Tetragonal La2Ta3NbRu6 from first principles

This crystal was modelled from YNb2Ru3 (P4/mmm) by replacing Y by La, then replacing 75% of the Nb by Ta in an ordered pattern.

Method
We optimised the atoms and lattice with plane-wave r2SCAN, keeping the symmetry. For comparison we relaxed it with the hybrid HSE03 and PBEsol.

Computing times, on virtual CPUs of a shared AMD EPYC server
Method | k-points | One run
r2SCAN | 7×7×7 | 2.6 min on 1 CPU
PBEsol | 7×7×7 | 1.7 min on 1 CPU
HSE03 | 7×7×7 | 56 s on 16 CPUs
One run is the wall time to compute the 12-atom cell from scratch, at fixed geometry with those k-points, plus any analysis of its bands, orbitals and charges, which differs between methods.

HSE03 tends to make a metal's bands too wide and its moments too large, so a GGA is often nearer to measurement. HSE03 is the screened hybrid HSE with about the range that was first printed for it, which is shorter than HSE06's. The density of states is a broadened average over interpolated bands, and can be 20% or more from the value at the Fermi level itself.

Structure
data_La2Ta3NbRu6
_symmetry_space_group_name_H-M 'I4mm'
_symmetry_Int_Tables_number 107
_cell_length_a 4.459
_cell_length_b 4.459
_cell_length_c 21.814
_cell_angle_alpha 90
_cell_angle_beta 90
_cell_angle_gamma 90
loop_
_atom_site_label
_atom_site_fract_x
_atom_site_fract_y
_atom_site_fract_z
La1 0 0 0.988
La2 0 0 0.5117
Ta1 0 0 0.8255
Ta2 0 0 0.327
Ta3 0 0 0.6746
Nb1 0 0 0.1724
Ru1 0 0.5 0.2502
Ru2 0 0.5 0.3891
Ru3 0 0.5 0.1111

Properties
Property | Method and value
Formation energy (eV/atom) | r2SCAN gives −0.356, PBEsol gives −0.274
Volume per atom (Å³) | r2SCAN gives 18.07, HSE03 gives 18.01, PBEsol gives 17.54
Bulk modulus (GPa) | PBEsol gives 153
Density of states within 0.4 eV of E_F (states/eV per atom) | r2SCAN gives 0.55, HSE03 gives 0.47, PBEsol gives 0.63
Shear modulus (GPa) | PBEsol gives 62
Debye temperature from elasticity (K) | PBEsol gives 292

It has no band gap in r2SCAN. It has none in HSE03 either.

Stability
At 0 K, r2SCAN finds no imaginary vibration at the zone centre.